Computed properties of CaNi3In2 (P6/mmm)

CaNi3In2 was built from CaNi3Al2 (P6/mmm) by replacing Al by In.

How was it computed?
The geometry is from r2SCAN (our DFT code, 500 eV cutoff) under symmetry constraints. Values from PBEsol (our DFT code) follow a separate relaxation.

Computing times, on virtual CPUs of a shared AMD EPYC server
Method | k-points | One run
r2SCAN (our DFT code) | 9×9×11 | 65 s on 1 CPU
r2SCAN (VASP) | 9×9×11 | not given
PBEsol (our DFT code) | 9×9×11 | 45 s on 1 CPU
revTPSS (VASP) | 9×9×11 | not given
TASK (VASP) | 9×9×11 | not given
HSE06 (our DFT code) | 7×7×9 | 2.4 min on 6 CPUs
PBEsol+DMFT (w2dynamics) | 12×10×10 | not given
One run is the wall time to compute the 6-atom cell from scratch, at fixed geometry with those k-points, plus any analysis of its bands, orbitals and charges, which differs between methods. DMFT's k-points and times are for primitive cells, which can have fewer atoms, and one run covers its bands and all the iterations of its loop.

A machine-learned potential finds that this structure, once disturbed, distorts and gains at least 55 meV per atom. The properties listed below are for a state with no moment on Ni. The plasma energy is the unscreened one, from the bands' slopes on the Fermi surface, which was sampled on a fine grid of its own, and not on the k-mesh. It is not the plasmon's energy, which is shifted by transitions between bands. Among metals that have been measured, Drude fits to optical data mostly come within 10% of such values for simple and noble metals. They are up to about 40% lower for transition metals and their compounds, and lower still for strongly correlated ones. The mean over directions is a root mean square, and can be far from the value in any one direction: here the values in the basal plane and along c differ by a factor of up to 2.6. The product ρλ of resistivity and mean free path follows from the Fermi surface alone, which was sampled on a fine grid of its own, and not on the k-mesh. It assumes one mean free path λ for all electrons, and gives neither ρ nor λ by itself. The smaller it is, the less resistivity a thin film's or wire's surfaces add. As a guide to real films it is rough: among metals that have been measured, fits to resistivity against thickness match it for some, and are larger for most, at times tenfold. The mean over directions is a harmonic one, and can be far from the value in any one direction: here the values in the basal plane and along c differ by a factor of up to 4.5.

Where are the atoms?
The crystal is hexagonal (P6/mmm). Its primitive cell in extended XYZ format, in Å:
6
Lattice="5.4667 0 0 -2.7334 4.7343 0 0 0 4.0745" pbc="T T T"
In 0 3.156 0
In 2.733 1.578 0
Ca 0 0 0
Ni 2.733 0 2.037
Ni 1.367 2.367 2.037
Ni -1.367 2.367 2.037

What does the calculation predict?
Method | Formation energy (eV/atom) | Volume per atom (Å³) | Drude plasma energy (mean over directions), in eV | Resistivity times mean free path, ρλ (mean over directions), in 10⁻¹⁶ Ω m²
r2SCAN | −0.189 | 17.58 | 4.51 | 16.0
PBEsol | −0.192 | 17.23 | 4.50 | 15.4

It has no band gap in r2SCAN. It has none in HSE06 either. Dynamical mean-field theory (PBEsol+DMFT in w2dynamics; U = 8.5 eV and J = 0.93 eV on Ni d) describes the paramagnet at 600 K. Such results depend on U and J. The paramagnet is a Fermi liquid. It has a mass enhancement of 1.3 and no large unscreened d moment.

What is known of its stability?
At 0 K, PBEsol finds it unstable, with imaginary vibration at the zone centre (down to 84i cm⁻¹).